Relaxed structures: HfPtSi2

One point defect at a time was put into HfPtSi2: Si vacancy (next to 4 Hf, 2 Pt and 4 Si); Si-on-Pt antisite. The perfect cell has 32 atoms. Its lattice was held, and the atoms relaxed.

A neutral Si vacancy (next to 4 Hf, 2 Pt and 4 Si) in HfPtSi2 (Pmc21), 32-atom cell, relaxed in r2SCAN (VASP):
31
Lattice="-6.5481 0 -6.0374 6.5481 0 -6.0374 0 -6.6881 -6.0374" pbc="T T T"
Pt 0 -6.211 -15.015
Si -1.66 -5.553 -13.121
Si 1.66 -5.553 -13.121
Hf -1.564 -2.896 -12.143
Hf 1.564 -2.896 -12.143
Pt 0 -0.469 -11.968
Si 0 -4.869 -11.076
Si -3.252 -4.82 -11.056
Si 3.252 -4.82 -11.056
Si -1.643 -1.142 -10.05
Si 1.643 -1.142 -10.05
Hf -1.633 -3.753 -9.081
Hf 1.633 -3.753 -9.081
Hf -4.952 -3.739 -9.073
Hf 4.952 -3.739 -9.073
Pt -3.241 -6.243 -9.02
Pt 0 -6.247 -9.003
Pt 3.241 -6.243 -9.02
Si 0 -1.844 -8.086
Si -3.326 -1.875 -8.038
Si 3.326 -1.875 -8.038
Si -1.585 -5.604 -7.076
Si 1.585 -5.604 -7.076
Hf -1.638 -2.937 -6.061
Hf 1.638 -2.937 -6.061
Pt 0 -0.447 -6.051
Pt -3.277 -0.448 -5.987
Pt 3.277 -0.448 -5.987
Si 0 -4.857 -5.02
Si -1.586 -1.128 -4.049
Si 1.586 -1.128 -4.049

A neutral Si vacancy (next to 4 Hf, 2 Pt and 4 Si) in HfPtSi2 (Pmc21), 32-atom cell, relaxed in PBEsol (VASP) (doubtful: it relaxed to a cell whose proportions differ from the given one's by over 8%):
31
Lattice="-6.1642 0 -6.1156 6.1642 0 -6.1156 0 -6.804 -6.1156" pbc="T T T"
Pt 0 -6.317 -15.199
Si -1.577 -5.599 -13.317
Si 1.577 -5.599 -13.317
Hf -1.508 -3.001 -12.292
Hf 1.508 -3.001 -12.292
Pt 0 -0.494 -12.173
Si -3.077 -4.963 -11.186
Si 0 -4.997 -11.199
Si 3.077 -4.963 -11.186
Si -1.54 -1.198 -10.231
Si 1.54 -1.198 -10.231
Hf -4.656 -3.758 -9.192
Hf -1.544 -3.793 -9.204
Hf 1.544 -3.793 -9.204
Hf 4.656 -3.758 -9.192
Pt -3.052 -6.338 -9.144
Pt 0 -6.309 -9.093
Pt 3.052 -6.338 -9.144
Si 0 -1.836 -8.172
Si -3.102 -1.829 -8.124
Si 3.102 -1.829 -8.124
Si -1.509 -5.645 -7.178
Si 1.509 -5.645 -7.178
Pt 0 -0.456 -6.154
Hf -1.532 -3.018 -6.126
Hf 1.532 -3.018 -6.126
Pt -3.072 -0.483 -6.039
Pt 3.072 -0.483 -6.039
Si 0 -5.008 -5.055
Si -1.444 -1.188 -4.098
Si 1.444 -1.188 -4.098

A neutral Si-on-Pt antisite in HfPtSi2 (Pmc21), 32-atom cell, relaxed in r2SCAN (VASP):
32
Lattice="-6.5481 0 -6.0374 6.5481 0 -6.0374 0 -6.6881 -6.0374" pbc="T T T"
Si 0 -6.206 -15.211
Si -1.719 -5.564 -12.985
Si 1.719 -5.564 -12.985
Hf -1.593 -2.937 -12.058
Hf 1.593 -2.937 -12.058
Pt 0 -0.429 -11.991
Si -3.218 -4.85 -11.062
Si 0 -4.884 -11.085
Si 3.218 -4.85 -11.062
Si -1.722 -1.075 -10.03
Si 1.722 -1.075 -10.03
Hf -4.901 -3.846 -9.068
Hf 4.901 -3.846 -9.068
Hf -1.598 -3.689 -9.079
Hf 1.598 -3.689 -9.079
Pt -3.123 -6.224 -8.982
Pt 0 -6.239 -9.036
Pt 3.123 -6.224 -8.982
Si -3.348 -1.861 -8.071
Si 3.348 -1.861 -8.071
Si 0 -1.773 -8.057
Si -1.567 -5.541 -7.088
Si 1.567 -5.541 -7.088
Hf -1.68 -2.924 -6.103
Hf 1.68 -2.924 -6.103
Pt -3.403 -0.475 -6.012
Pt 0 -0.479 -6.003
Pt 3.403 -0.475 -6.012
Si 0 -4.751 -5.121
Si -1.615 -1.19 -4.058
Si 1.615 -1.19 -4.058
Si 0 -1.896 -2.023

A neutral Si-on-Pt antisite in HfPtSi2 (Pmc21), 32-atom cell, relaxed in PBEsol (VASP) (doubtful: it relaxed to a cell whose proportions differ from the given one's by over 8%):
32
Lattice="-6.1642 0 -6.1156 6.1642 0 -6.1156 0 -6.804 -6.1156" pbc="T T T"
Si 0 -6.197 -15.146
Si -1.629 -5.572 -13.203
Si 1.629 -5.572 -13.203
Hf -1.534 -3.029 -12.222
Hf 1.534 -3.029 -12.222
Pt 0 -0.489 -12.114
Si -3.105 -4.986 -11.185
Si 0 -4.995 -11.207
Si 3.105 -4.986 -11.185
Si -1.561 -1.189 -10.226
Si 1.561 -1.189 -10.226
Pt 0 -6.337 -9.16
Hf -4.631 -3.801 -9.199
Hf -1.532 -3.768 -9.2
Hf 1.532 -3.768 -9.2
Hf 4.631 -3.801 -9.199
Pt -3.102 -6.328 -9.12
Pt 3.102 -6.328 -9.12
Si 0 -1.829 -8.168
Si -3.143 -1.834 -8.142
Si 3.143 -1.834 -8.142
Si -1.505 -5.635 -7.209
Si 1.505 -5.635 -7.209
Hf -1.539 -3.024 -6.183
Hf 1.539 -3.024 -6.183
Pt -3.127 -0.504 -6.082
Pt 0 -0.465 -6.142
Pt 3.127 -0.504 -6.082
Si 0 -4.963 -5.129
Si -1.546 -1.207 -4.151
Si 1.546 -1.207 -4.151
Si 0 -1.831 -2.008
